Relaxed structures: Ti3Cu2O

Films of Ti3Cu2O with (001) faces were cut to different thicknesses. Each has the bulk's composition, and bare surfaces. Indices refer to the conventional cell of the ordered crystal (P4132). The in-plane lattice was held at the bulk's, and all atoms relaxed.

Ti3Cu2O (P4132), relaxed in r2SCAN+rVV10:
{"group": "P4_132", "cell": {"a": 6.67}, "sites": [["Cu", "8c", 0.0701, 0.0701, 0.0701], ["O", "4a", 0.125, 0.625, 0.875], ["Ti", "12d", 0.0435, 0.875, 0.7065]]}

The (001) surface of Ti3Cu2O (P4132), 5.0 Å film, relaxed in r2SCAN:
18
Lattice="6.6902 0 0 0 6.6902 0 0 0 17.4105" pbc="T T F"
Ti 2.585 5.002 6.69
Cu 3.846 0.57 7.007
O 0.848 5.777 7.01
Ti 4.616 2.951 7.263
Cu 2.137 2.247 7.406
Ti 6.469 0.759 7.533
Ti 0.276 4.102 7.916
Cu 4.554 5.449 8.318
O 5.978 2.385 8.705
Ti 1.881 6.482 8.705
Cu 2.914 3.809 9.093
Ti 4.261 1.397 9.495
Ti 0.913 1.894 9.878
Cu 6.116 6.226 10.004
Ti 5.412 3.746 10.148
O 2.586 0.825 10.401
Cu 1.103 4.517 10.403
Ti 3.361 5.778 10.72

The (001) surface of Ti3Cu2O (P4132), 5.0 Å film, relaxed in PBEsol:
18
Lattice="6.6433 0 0 0 6.6433 0 0 0 17.4105" pbc="T T F"
Ti 2.563 4.948 6.712
Cu 3.813 0.564 6.987
O 0.846 5.74 7.008
Ti 4.588 2.929 7.274
Cu 2.114 2.223 7.423
Ti 6.417 0.74 7.551
Ti 0.27 4.085 7.94
Cu 4.52 5.417 8.32
O 5.933 2.371 8.705
Ti 1.872 6.432 8.705
Cu 2.887 3.784 9.091
Ti 4.219 1.39 9.47
Ti 0.921 1.887 9.859
Cu 6.081 6.19 9.988
Ti 5.375 3.716 10.137
O 2.564 0.815 10.402
Cu 1.096 4.491 10.424
Ti 3.356 5.741 10.698

The (001) surface of Ti3Cu2O (P4132), 5.0 Å film, relaxed in r2SCAN+rVV10:
18
Lattice="6.6704 0 0 0 6.6704 0 0 0 17.4105" pbc="T T F"
Ti 2.582 4.989 6.684
Cu 3.836 0.568 7.009
O 0.846 5.761 7.007
Ti 4.601 2.944 7.259
Cu 2.129 2.237 7.411
Ti 6.449 0.757 7.531
Ti 0.276 4.091 7.916
Cu 4.541 5.433 8.321
O 5.957 2.381 8.705
Ti 1.878 6.46 8.705
Cu 2.905 3.797 9.089
Ti 4.247 1.391 9.494
Ti 0.91 1.889 9.88
Cu 6.101 6.209 9.999
Ti 5.394 3.737 10.152
O 2.577 0.821 10.404
Cu 1.1 4.502 10.401
Ti 3.349 5.756 10.727

The (001) surface of Ti3Cu2O (P4132), 6.6 Å film, relaxed in r2SCAN:
24
Lattice="6.6902 0 0 0 6.6902 0 0 0 19.0713" pbc="T T F"
Ti 2.566 5.035 6.645
Cu 3.824 0.598 6.928
O 0.878 5.811 7.018
Cu 2.121 2.296 7.332
Ti 4.608 3.019 7.292
Ti 6.485 0.721 7.503
Ti 0.247 4.178 7.983
Cu 4.54 5.476 8.313
O 5.924 2.436 8.7
Ti 1.873 6.339 8.859
Cu 2.825 3.858 9.079
Ti 4.251 1.313 9.355
Ti 0.906 2.032 9.716
Cu 6.17 6.177 9.992
Ti 5.218 3.696 10.212
O 2.578 0.909 10.371
Cu 1.195 4.559 10.758
Ti 3.592 5.857 11.089
Ti 3.14 2.625 11.568
Cu 5.466 1.049 11.739
Ti 1.262 0.327 11.779
Cu 0.479 2.747 12.143
O 4.223 4.224 12.053
Ti 5.911 5.001 12.427

The (001) surface of Ti3Cu2O (P4132), 6.6 Å film, relaxed in PBEsol:
24
Lattice="6.6433 0 0 0 6.6433 0 0 0 19.0713" pbc="T T F"
Ti 2.55 4.954 6.674
Cu 3.796 0.574 6.917
O 0.889 5.762 7.036
Ti 4.574 2.986 7.29
Cu 2.101 2.257 7.368
Ti 6.434 0.698 7.527
Ti 0.246 4.155 8.028
Cu 4.505 5.43 8.322
O 5.881 2.413 8.683
Ti 1.87 6.322 8.855
Cu 2.808 3.825 9.09
Ti 4.207 1.312 9.343
Ti 0.885 2.009 9.729
Cu 6.129 6.14 9.981
Ti 5.191 3.643 10.216
O 2.56 0.908 10.388
Cu 1.183 4.535 10.749
Ti 3.567 5.81 11.043
Ti 3.112 2.624 11.544
Cu 5.423 1.065 11.703
Ti 1.252 0.335 11.781
O 4.21 4.203 12.035
Cu 0.474 2.748 12.155
Ti 5.871 5.011 12.397

The (001) surface of Ti3Cu2O (P4132), 6.6 Å film, relaxed in r2SCAN+rVV10:
24
Lattice="6.6704 0 0 0 6.6704 0 0 0 19.0713" pbc="T T F"
Ti 2.562 5.019 6.645
Cu 3.814 0.592 6.931
O 0.876 5.793 7.021
Cu 2.113 2.281 7.345
Ti 4.592 3.011 7.288
Ti 6.465 0.722 7.503
Ti 0.247 4.164 7.987
Cu 4.527 5.46 8.32
O 5.904 2.429 8.699
Ti 1.868 6.322 8.859
Cu 2.818 3.844 9.082
Ti 4.236 1.31 9.352
Ti 0.901 2.025 9.719
Cu 6.153 6.161 9.99
Ti 5.203 3.683 10.212
O 2.569 0.906 10.373
Cu 1.192 4.546 10.752
Ti 3.583 5.841 11.085
Ti 3.13 2.613 11.569
Cu 5.449 1.054 11.726
Ti 1.256 0.325 11.783
O 4.211 4.212 12.05
Cu 0.478 2.743 12.141
Ti 5.897 4.987 12.427

The (001) surface of Ti3Cu2O (P4132), 8.3 Å film, relaxed in r2SCAN:
30
Lattice="6.6902 0 0 0 6.6902 0 0 0 20.7321" pbc="T T F"
Ti 2.56 5.051 6.637
Cu 3.821 0.582 6.935
O 0.858 5.798 7.007
Ti 4.571 3.006 7.308
Cu 2.085 2.272 7.365
Ti 6.48 0.725 7.479
Ti 0.227 4.183 7.996
Cu 4.551 5.456 8.31
O 5.909 2.465 8.689
Ti 1.842 6.344 8.837
Cu 2.827 3.852 9.06
Ti 4.274 1.316 9.32
Ti 0.81 1.966 9.789
Cu 6.181 6.168 10
O 2.545 0.872 10.366
Ti 5.33 3.657 10.366
Cu 1.15 4.509 10.733
Ti 3.639 5.828 10.943
Ti 2.989 2.602 11.412
Cu 5.525 1.155 11.673
Ti 1.327 0.169 11.895
O 4.138 4.237 12.043
Cu 0.438 2.878 12.422
Ti 5.856 5.245 12.736
Ti 2.398 4.807 13.253
Cu 3.944 0.412 13.367
Ti 4.679 2.899 13.424
O 0.78 5.875 13.725
Cu 2.255 2.148 13.797
Ti 0.033 0.887 14.095

The (001) surface of Ti3Cu2O (P4132), 8.3 Å film, relaxed in PBEsol:
30
Lattice="6.6433 0 0 0 6.6433 0 0 0 20.7321" pbc="T T F"
Ti 2.546 4.974 6.661
Cu 3.79 0.566 6.933
O 0.874 5.754 7.022
Ti 4.537 2.978 7.324
Cu 2.068 2.24 7.399
Ti 6.429 0.699 7.517
Ti 0.234 4.164 8.042
Cu 4.524 5.416 8.319
O 5.875 2.449 8.691
Ti 1.848 6.317 8.832
Cu 2.812 3.824 9.075
Ti 4.239 1.316 9.321
Ti 0.809 1.954 9.798
Cu 6.149 6.132 9.992
O 2.528 0.867 10.366
Ti 5.281 3.621 10.366
Cu 1.149 4.488 10.74
Ti 3.615 5.792 10.934
Ti 2.977 2.578 11.411
Cu 5.485 1.151 11.657
Ti 1.334 0.187 11.9
O 4.11 4.214 12.041
Cu 0.433 2.863 12.413
Ti 5.825 5.216 12.69
Ti 2.36 4.768 13.216
Cu 3.901 0.407 13.333
Ti 4.638 2.876 13.408
O 0.772 5.856 13.71
Cu 2.227 2.129 13.799
Ti 6.634 0.885 14.071

The (001) surface of Ti3Cu2O (P4132), 8.3 Å film, relaxed in r2SCAN+rVV10:
30
Lattice="6.6704 0 0 0 6.6704 0 0 0 20.7321" pbc="T T F"
Ti 2.557 5.037 6.638
Cu 3.81 0.577 6.942
O 0.856 5.78 7.014
Ti 4.555 2.998 7.306
Cu 2.077 2.258 7.38
Ti 6.46 0.728 7.48
Ti 0.23 4.167 8.001
Cu 4.54 5.439 8.318
O 5.888 2.458 8.691
Ti 1.838 6.326 8.84
Cu 2.821 3.839 9.065
Ti 4.261 1.312 9.321
Ti 0.806 1.96 9.793
Cu 6.164 6.151 10.001
O 2.537 0.87 10.366
Ti 5.315 3.647 10.366
Cu 1.149 4.497 10.731
Ti 3.628 5.808 10.939
Ti 2.98 2.593 11.411
Cu 5.506 1.153 11.667
Ti 1.324 0.17 11.892
O 4.126 4.221 12.041
Cu 0.436 2.872 12.414
Ti 5.835 5.233 12.731
Ti 2.396 4.792 13.252
Cu 3.926 0.409 13.352
Ti 4.666 2.887 13.426
O 0.778 5.859 13.719
Cu 2.245 2.142 13.79
Ti 0.034 0.89 14.094

The (001) surface of Ti3Cu2O (P4132), 10.0 Å film, relaxed in r2SCAN:
36
Lattice="6.6902 0 0 0 6.6902 0 0 0 22.3929" pbc="T T F"
Ti 2.567 4.998 6.645
Cu 3.823 0.562 6.931
O 0.879 5.789 6.987
Ti 4.572 2.99 7.312
Cu 2.092 2.259 7.366
Ti 6.487 0.703 7.48
Ti 0.227 4.182 7.982
Cu 4.557 5.446 8.309
O 5.925 2.452 8.681
Ti 1.848 6.345 8.82
Cu 2.835 3.831 9.077
Ti 4.273 1.311 9.319
Ti 0.816 1.968 9.791
Cu 6.201 6.184 9.992
Ti 5.318 3.651 10.333
O 2.506 0.861 10.365
Cu 1.159 4.517 10.712
Ti 3.629 5.865 10.916
Ti 3.061 2.519 11.477
Cu 5.531 1.172 11.681
O 4.184 4.206 12.028
Ti 1.372 0.306 12.06
Cu 0.489 2.839 12.401
Ti 5.874 5.313 12.602
Ti 2.418 4.656 13.074
Cu 3.855 0.486 13.316
Ti 4.842 3 13.573
O 0.765 5.797 13.712
Cu 2.133 2.1 14.084
Ti 6.464 0.837 14.411
Ti 0.204 4.048 14.913
Cu 4.598 5.604 15.027
Ti 2.118 6.335 15.081
O 5.811 2.443 15.406
Cu 2.868 3.907 15.462
Ti 4.123 1.653 15.748

The (001) surface of Ti3Cu2O (P4132), 10.0 Å film, relaxed in PBEsol:
36
Lattice="6.6433 0 0 0 6.6433 0 0 0 22.3929" pbc="T T F"
Ti 2.548 4.932 6.678
Cu 3.787 0.553 6.935
O 0.888 5.75 7.011
Ti 4.543 2.966 7.322
Cu 2.073 2.233 7.403
Ti 6.434 0.688 7.519
Ti 0.229 4.162 8.029
Cu 4.526 5.41 8.323
O 5.884 2.437 8.687
Ti 1.848 6.316 8.826
Cu 2.82 3.803 9.094
Ti 4.234 1.314 9.327
Ti 0.811 1.956 9.805
Cu 6.162 6.15 9.992
Ti 5.275 3.616 10.336
O 2.489 0.857 10.377
Cu 1.154 4.496 10.722
Ti 3.604 5.826 10.915
Ti 3.039 2.504 11.478
Cu 5.489 1.174 11.671
O 4.155 4.179 12.016
Ti 1.369 0.294 12.057
Cu 0.482 2.829 12.401
Ti 5.832 5.277 12.588
Ti 2.41 4.635 13.066
Cu 3.823 0.482 13.299
Ti 4.795 2.995 13.567
O 0.759 5.759 13.706
Cu 2.118 2.089 14.069
Ti 6.414 0.84 14.364
Ti 0.209 4.01 14.874
Cu 4.571 5.555 14.99
Ti 2.1 6.288 15.071
O 5.755 2.429 15.382
Cu 2.856 3.874 15.458
Ti 4.095 1.611 15.715

The (001) surface of Ti3Cu2O (P4132), 10.0 Å film, relaxed in r2SCAN+rVV10:
36
Lattice="6.6704 0 0 0 6.6704 0 0 0 22.3929" pbc="T T F"
Ti 2.564 4.982 6.647
Cu 3.81 0.558 6.94
O 0.878 5.771 6.993
Ti 4.558 2.982 7.312
Cu 2.084 2.249 7.381
Ti 6.466 0.705 7.484
Ti 0.228 4.169 7.99
Cu 4.545 5.429 8.318
O 5.905 2.446 8.685
Ti 1.845 6.325 8.825
Cu 2.829 3.819 9.085
Ti 4.259 1.308 9.322
Ti 0.814 1.964 9.796
Cu 6.185 6.168 9.994
Ti 5.304 3.64 10.337
O 2.499 0.858 10.367
Cu 1.157 4.505 10.714
Ti 3.62 5.846 10.915
Ti 3.051 2.511 11.478
Cu 5.514 1.17 11.679
O 4.172 4.193 12.026
Ti 1.366 0.305 12.056
Cu 0.486 2.833 12.399
Ti 5.857 5.299 12.597
Ti 2.411 4.643 13.071
Cu 3.842 0.484 13.308
Ti 4.826 2.99 13.568
O 0.765 5.781 13.708
Cu 2.125 2.094 14.074
Ti 6.443 0.834 14.403
Ti 0.204 4.04 14.909
Cu 4.586 5.584 15.012
Ti 2.112 6.317 15.081
O 5.792 2.436 15.4
Cu 2.86 3.893 15.453
Ti 4.107 1.647 15.746
